Relaxed structures: C4H8N2O2Se

Biaxial strain was applied to C4H8N2O2Se in the (010) plane. Positive strain is tensile. The atoms and the rest of the lattice relaxed, so that the only stress is the imposed one.

C4H8N2O2Se (P-1), -1% biaxial strain in the (010) plane, relaxed in rVV10 (our DFT code):
{"group": "P-1", "cell": {"a": 5.802, "b": 7.061, "c": 8.545, "alpha": 74.87, "beta": 89.85, "gamma": 74.84}, "sites": [["C", "2i", 0.0151, 0.9971, 0.7265], ["C", "2i", 0.2688, 0.3989, 0.8815], ["C", "2i", 0.4552, 0.7728, 0.4779], ["C", "2i", 0.4909, 0.7426, 0.3225], ["H", "2i", 0.0491, 0.1288, 0.2914], ["H", "2i", 0.0527, 0.0961, 0.6132], ["H", "2i", 0.0792, 0.4766, 0.8823], ["H", "2i", 0.1611, 0.4132, 0.6379], ["H", "2i", 0.1766, 0.9392, 0.8093], ["H", "2i", 0.2799, 0.8379, 0.5135], ["H", "2i", 0.3165, 0.2584, 0.9818], ["H", "2i", 0.3773, 0.4999, 0.8976], ["N", "2i", 0.3028, 0.3547, 0.7242], ["N", "2i", 0.3666, 0.2849, 0.3997], ["O", "2i", 0.147, 0.357, 0.4279], ["O", "2i", 0.4186, 0.2639, 0.2594], ["Se", "2i", 0.2236, 0.8383, 0.1627]]}

C4H8N2O2Se (P-1), -0.5% biaxial strain in the (010) plane, relaxed in HSE06+D3 (VASP):
{"group": "P-1", "cell": {"a": 5.867, "b": 7.137, "c": 8.618, "alpha": 104.08, "beta": 90.08, "gamma": 106.48}, "sites": [["C", "2i", 0.0062, 0.9944, 0.7264], ["C", "2i", 0.2661, 0.5937, 0.8742], ["C", "2i", 0.4564, 0.2269, 0.476], ["C", "2i", 0.4937, 0.2602, 0.3239], ["H", "2i", 0.0461, 0.8981, 0.6178], ["H", "2i", 0.0502, 0.8811, 0.2955], ["H", "2i", 0.0785, 0.5123, 0.8731], ["H", "2i", 0.1631, 0.5828, 0.6353], ["H", "2i", 0.1642, 0.0527, 0.81], ["H", "2i", 0.2824, 0.1595, 0.5098], ["H", "2i", 0.3102, 0.7305, 0.9727], ["H", "2i", 0.3732, 0.4971, 0.8927], ["N", "2i", 0.302, 0.6403, 0.7206], ["N", "2i", 0.3683, 0.7175, 0.4038], ["O", "2i", 0.1538, 0.6447, 0.4303], ["O", "2i", 0.421, 0.7422, 0.2686], ["Se", "2i", 0.2343, 0.1647, 0.1669]]}

C4H8N2O2Se (P-1), -0.5% biaxial strain in the (010) plane, relaxed in rVV10 (our DFT code):
{"group": "P-1", "cell": {"a": 5.831, "b": 7.042, "c": 8.576, "alpha": 74.73, "beta": 89.89, "gamma": 74.48}, "sites": [["C", "2i", 0.0149, 0.9959, 0.7267], ["C", "2i", 0.2692, 0.3992, 0.8809], ["C", "2i", 0.4553, 0.773, 0.4771], ["C", "2i", 0.4908, 0.7429, 0.3222], ["H", "2i", 0.0488, 0.1299, 0.2917], ["H", "2i", 0.0525, 0.0957, 0.6141], ["H", "2i", 0.0798, 0.4771, 0.8817], ["H", "2i", 0.1612, 0.4131, 0.6384], ["H", "2i", 0.1758, 0.9364, 0.8097], ["H", "2i", 0.2803, 0.8382, 0.5124], ["H", "2i", 0.3183, 0.2581, 0.9814], ["H", "2i", 0.3762, 0.5011, 0.8962], ["N", "2i", 0.303, 0.3543, 0.7244], ["N", "2i", 0.3668, 0.2846, 0.4009], ["O", "2i", 0.1477, 0.3565, 0.4289], ["O", "2i", 0.4186, 0.2636, 0.2611], ["Se", "2i", 0.2235, 0.8389, 0.163]]}

C4H8N2O2Se (P-1), -0.5% biaxial strain in the (010) plane, relaxed in r2SCAN+D3(BJ) (our DFT code):
{"group": "P-1", "cell": {"a": 5.8, "b": 6.97, "c": 8.589, "alpha": 103.59, "beta": 90.29, "gamma": 105.31}, "sites": [["C", "2i", 0.0091, 0.9951, 0.7264], ["C", "2i", 0.2644, 0.5919, 0.8763], ["C", "2i", 0.4543, 0.2268, 0.4758], ["C", "2i", 0.4923, 0.2609, 0.323], ["H", "2i", 0.0498, 0.896, 0.6183], ["H", "2i", 0.0513, 0.8787, 0.297], ["H", "2i", 0.0761, 0.5112, 0.8747], ["H", "2i", 0.1634, 0.5818, 0.6355], ["H", "2i", 0.1675, 0.0536, 0.8098], ["H", "2i", 0.2802, 0.1574, 0.5096], ["H", "2i", 0.3072, 0.7312, 0.9738], ["H", "2i", 0.3735, 0.4927, 0.8961], ["N", "2i", 0.3019, 0.6389, 0.7215], ["N", "2i", 0.3698, 0.7155, 0.4026], ["O", "2i", 0.1542, 0.6387, 0.4285], ["O", "2i", 0.4226, 0.7419, 0.2669], ["Se", "2i", 0.2321, 0.1658, 0.1647]]}

C4H8N2O2Se (P-1), -0.5% biaxial strain in the (010) plane, relaxed in r2SCAN+D3(BJ)-ATM (our DFT code):
{"group": "P-1", "cell": {"a": 5.831, "b": 7.016, "c": 8.599, "alpha": 103.66, "beta": 90.33, "gamma": 105.55}, "sites": [["C", "2i", 0.0079, 0.9937, 0.7255], ["C", "2i", 0.2652, 0.5926, 0.8753], ["C", "2i", 0.4555, 0.2268, 0.4764], ["C", "2i", 0.4927, 0.2608, 0.3239], ["H", "2i", 0.0478, 0.8953, 0.6174], ["H", "2i", 0.0517, 0.8808, 0.2976], ["H", "2i", 0.0775, 0.5128, 0.8741], ["H", "2i", 0.1638, 0.5832, 0.635], ["H", "2i", 0.1657, 0.052, 0.8089], ["H", "2i", 0.2821, 0.1578, 0.5104], ["H", "2i", 0.3096, 0.731, 0.973], ["H", "2i", 0.373, 0.4934, 0.8944], ["N", "2i", 0.3021, 0.6397, 0.7208], ["N", "2i", 0.3687, 0.7159, 0.4023], ["O", "2i", 0.154, 0.6395, 0.4283], ["O", "2i", 0.421, 0.7423, 0.2667], ["Se", "2i", 0.2328, 0.1666, 0.166]]}

C4H8N2O2Se (P-1), +0.5% biaxial strain in the (010) plane, relaxed in HSE06+D3 (VASP):
{"group": "P-1", "cell": {"a": 5.926, "b": 7.113, "c": 8.706, "alpha": 104.68, "beta": 90.08, "gamma": 107.12}, "sites": [["C", "2i", 0.0063, 0.9974, 0.7253], ["C", "2i", 0.2688, 0.598, 0.8727], ["C", "2i", 0.457, 0.227, 0.4755], ["C", "2i", 0.4934, 0.2585, 0.3246], ["H", "2i", 0.0457, 0.899, 0.6179], ["H", "2i", 0.0492, 0.8786, 0.2975], ["H", "2i", 0.0813, 0.5194, 0.8734], ["H", "2i", 0.1631, 0.0588, 0.809], ["H", "2i", 0.1637, 0.5844, 0.6361], ["H", "2i", 0.2839, 0.1603, 0.5092], ["H", "2i", 0.3194, 0.7369, 0.971], ["H", "2i", 0.3707, 0.498, 0.8894], ["N", "2i", 0.3032, 0.643, 0.7203], ["N", "2i", 0.3678, 0.7168, 0.4054], ["O", "2i", 0.1546, 0.6448, 0.432], ["O", "2i", 0.4195, 0.7398, 0.2712], ["Se", "2i", 0.2334, 0.162, 0.1694]]}

C4H8N2O2Se (P-1), +0.5% biaxial strain in the (010) plane, relaxed in rVV10 (our DFT code):
{"group": "P-1", "cell": {"a": 5.89, "b": 7.008, "c": 8.665, "alpha": 74.17, "beta": 89.89, "gamma": 73.78}, "sites": [["C", "2i", 0.0149, 0.9916, 0.7269], ["C", "2i", 0.271, 0.396, 0.8797], ["C", "2i", 0.4556, 0.7728, 0.4759], ["C", "2i", 0.4906, 0.7444, 0.3223], ["H", "2i", 0.0482, 0.1338, 0.2919], ["H", "2i", 0.0528, 0.0926, 0.6155], ["H", "2i", 0.0818, 0.4716, 0.8818], ["H", "2i", 0.1615, 0.4115, 0.6396], ["H", "2i", 0.1745, 0.929, 0.8104], ["H", "2i", 0.2812, 0.8373, 0.511], ["H", "2i", 0.3258, 0.2529, 0.98], ["H", "2i", 0.3729, 0.5011, 0.8932], ["N", "2i", 0.3037, 0.3518, 0.7246], ["N", "2i", 0.3667, 0.2851, 0.403], ["O", "2i", 0.1487, 0.3558, 0.4312], ["O", "2i", 0.4179, 0.2662, 0.2643], ["Se", "2i", 0.2227, 0.8408, 0.165]]}

C4H8N2O2Se (P-1), +0.5% biaxial strain in the (010) plane, relaxed in r2SCAN+D3(BJ) (our DFT code):
{"group": "P-1", "cell": {"a": 5.858, "b": 6.937, "c": 8.678, "alpha": 104.07, "beta": 90.3, "gamma": 105.99}, "sites": [["C", "2i", 0.0093, 0.9987, 0.7259], ["C", "2i", 0.2665, 0.5953, 0.875], ["C", "2i", 0.4542, 0.2267, 0.4747], ["C", "2i", 0.4917, 0.2593, 0.3232], ["H", "2i", 0.0497, 0.8975, 0.6194], ["H", "2i", 0.05, 0.8756, 0.2986], ["H", "2i", 0.0789, 0.5145, 0.8741], ["H", "2i", 0.1642, 0.583, 0.6364], ["H", "2i", 0.1665, 0.0605, 0.8095], ["H", "2i", 0.2807, 0.1577, 0.5082], ["H", "2i", 0.3124, 0.7368, 0.9719], ["H", "2i", 0.3729, 0.495, 0.894], ["N", "2i", 0.303, 0.6411, 0.7214], ["N", "2i", 0.3702, 0.7149, 0.4047], ["O", "2i", 0.1556, 0.6387, 0.4306], ["O", "2i", 0.4225, 0.7398, 0.2701], ["Se", "2i", 0.2314, 0.1627, 0.1664]]}

C4H8N2O2Se (P-1), +0.5% biaxial strain in the (010) plane, relaxed in r2SCAN+D3(BJ)-ATM (our DFT code):
{"group": "P-1", "cell": {"a": 5.89, "b": 6.986, "c": 8.687, "alpha": 104.26, "beta": 90.34, "gamma": 106.25}, "sites": [["C", "2i", 0.0082, 0.9978, 0.725], ["C", "2i", 0.2676, 0.5967, 0.8741], ["C", "2i", 0.4554, 0.2267, 0.4754], ["C", "2i", 0.492, 0.2589, 0.324], ["H", "2i", 0.0477, 0.8973, 0.6183], ["H", "2i", 0.0505, 0.8772, 0.2988], ["H", "2i", 0.0801, 0.5178, 0.8737], ["H", "2i", 0.1646, 0.5846, 0.6358], ["H", "2i", 0.165, 0.0595, 0.8087], ["H", "2i", 0.2827, 0.1583, 0.5091], ["H", "2i", 0.3161, 0.7375, 0.9713], ["H", "2i", 0.3718, 0.4957, 0.892], ["N", "2i", 0.3033, 0.6424, 0.7207], ["N", "2i", 0.3689, 0.715, 0.4043], ["O", "2i", 0.1552, 0.6393, 0.4302], ["O", "2i", 0.4206, 0.7396, 0.2698], ["Se", "2i", 0.2316, 0.1631, 0.1677]]}

C4H8N2O2Se (P-1), +1% biaxial strain in the (010) plane, relaxed in HSE06+D3 (VASP):
{"group": "P-1", "cell": {"a": 5.956, "b": 7.097, "c": 8.749, "alpha": 104.86, "beta": 90.09, "gamma": 107.48}, "sites": [["C", "2i", 0.0064, 0.9989, 0.7249], ["C", "2i", 0.2691, 0.5995, 0.872], ["C", "2i", 0.4569, 0.2269, 0.475], ["C", "2i", 0.4932, 0.2577, 0.3247], ["H", "2i", 0.0455, 0.8992, 0.6186], ["H", "2i", 0.0482, 0.8774, 0.2988], ["H", "2i", 0.0821, 0.5192, 0.8722], ["H", "2i", 0.1626, 0.062, 0.8088], ["H", "2i", 0.164, 0.5849, 0.6363], ["H", "2i", 0.284, 0.1602, 0.5084], ["H", "2i", 0.319, 0.7397, 0.9698], ["H", "2i", 0.3711, 0.5005, 0.8892], ["N", "2i", 0.3035, 0.6439, 0.7201], ["N", "2i", 0.3682, 0.7165, 0.4063], ["O", "2i", 0.1555, 0.6448, 0.4328], ["O", "2i", 0.4199, 0.7388, 0.2727], ["Se", "2i", 0.2335, 0.1602, 0.1699]]}

C4H8N2O2Se (P-1), +1% biaxial strain in the (010) plane, relaxed in rVV10 (our DFT code):
{"group": "P-1", "cell": {"a": 5.919, "b": 6.993, "c": 8.707, "alpha": 74.01, "beta": 89.89, "gamma": 73.45}, "sites": [["C", "2i", 0.0149, 0.9902, 0.7268], ["C", "2i", 0.2716, 0.395, 0.8789], ["C", "2i", 0.4556, 0.7729, 0.4754], ["C", "2i", 0.4905, 0.7449, 0.3224], ["H", "2i", 0.0477, 0.1348, 0.2928], ["H", "2i", 0.0528, 0.0922, 0.6162], ["H", "2i", 0.0828, 0.4708, 0.8811], ["H", "2i", 0.1619, 0.4111, 0.6398], ["H", "2i", 0.1737, 0.9261, 0.8105], ["H", "2i", 0.2816, 0.8374, 0.5103], ["H", "2i", 0.3275, 0.251, 0.9789], ["H", "2i", 0.3723, 0.5007, 0.892], ["N", "2i", 0.3041, 0.3511, 0.7244], ["N", "2i", 0.367, 0.2851, 0.4041], ["O", "2i", 0.1496, 0.3555, 0.4321], ["O", "2i", 0.4182, 0.2664, 0.2659], ["Se", "2i", 0.2228, 0.8419, 0.1658]]}

C4H8N2O2Se (P-1), +1% biaxial strain in the (010) plane, relaxed in r2SCAN+D3(BJ) (our DFT code):
{"group": "P-1", "cell": {"a": 5.888, "b": 6.92, "c": 8.72, "alpha": 104.23, "beta": 90.31, "gamma": 106.32}, "sites": [["C", "2i", 0.0092, 0, 0.7257], ["C", "2i", 0.2671, 0.596, 0.8741], ["C", "2i", 0.4541, 0.2266, 0.4741], ["C", "2i", 0.4916, 0.2587, 0.3232], ["H", "2i", 0.0493, 0.8977, 0.6201], ["H", "2i", 0.0494, 0.8744, 0.2993], ["H", "2i", 0.0795, 0.5156, 0.8734], ["H", "2i", 0.1646, 0.5832, 0.6365], ["H", "2i", 0.1657, 0.0632, 0.8094], ["H", "2i", 0.2809, 0.1574, 0.5074], ["H", "2i", 0.3147, 0.7384, 0.9708], ["H", "2i", 0.3717, 0.4947, 0.8926], ["N", "2i", 0.3033, 0.6417, 0.7212], ["N", "2i", 0.3707, 0.7147, 0.4057], ["O", "2i", 0.1566, 0.6385, 0.4314], ["O", "2i", 0.4229, 0.7394, 0.2718], ["Se", "2i", 0.2316, 0.1615, 0.1671]]}

C4H8N2O2Se (P-1), +1% biaxial strain in the (010) plane, relaxed in r2SCAN+D3(BJ)-ATM (our DFT code):
{"group": "P-1", "cell": {"a": 5.919, "b": 6.972, "c": 8.73, "alpha": 104.45, "beta": 90.34, "gamma": 106.58}, "sites": [["C", "2i", 0.0081, 0.9993, 0.7248], ["C", "2i", 0.2682, 0.5979, 0.8731], ["C", "2i", 0.4553, 0.2266, 0.4749], ["C", "2i", 0.4918, 0.2582, 0.3242], ["H", "2i", 0.0474, 0.8977, 0.6188], ["H", "2i", 0.0499, 0.8759, 0.2996], ["H", "2i", 0.0811, 0.5188, 0.8728], ["H", "2i", 0.1642, 0.0623, 0.8085], ["H", "2i", 0.1651, 0.585, 0.6358], ["H", "2i", 0.2829, 0.1581, 0.5084], ["H", "2i", 0.3176, 0.7396, 0.9701], ["H", "2i", 0.3711, 0.4965, 0.8909], ["N", "2i", 0.3038, 0.6432, 0.7204], ["N", "2i", 0.3693, 0.7148, 0.4051], ["O", "2i", 0.1561, 0.6392, 0.4309], ["O", "2i", 0.4208, 0.7389, 0.2713], ["Se", "2i", 0.2316, 0.1617, 0.1685]]}

C4H8N2O2Se (P-1), +1% biaxial strain in the (010) plane, other dimensions held, relaxed in rVV10 (our DFT code):
{"group": "P-1", "cell": {"a": 5.92, "b": 7.021, "c": 8.719, "alpha": 74.42, "beta": 89.85, "gamma": 73.98}, "sites": [["C", "2i", 0.0115, 0.9937, 0.7258], ["C", "2i", 0.2716, 0.3966, 0.8785], ["C", "2i", 0.4567, 0.7735, 0.4749], ["C", "2i", 0.4917, 0.7446, 0.3223], ["H", "2i", 0.0498, 0.0953, 0.616], ["H", "2i", 0.0504, 0.1314, 0.2944], ["H", "2i", 0.0837, 0.4713, 0.8811], ["H", "2i", 0.1633, 0.4114, 0.6398], ["H", "2i", 0.1694, 0.9314, 0.8091], ["H", "2i", 0.2836, 0.8389, 0.5097], ["H", "2i", 0.326, 0.2545, 0.9779], ["H", "2i", 0.373, 0.5019, 0.8918], ["N", "2i", 0.3041, 0.3519, 0.7243], ["N", "2i", 0.3673, 0.2855, 0.4044], ["O", "2i", 0.1507, 0.3575, 0.4319], ["O", "2i", 0.4191, 0.2659, 0.2667], ["Se", "2i", 0.2262, 0.8416, 0.1658]]}
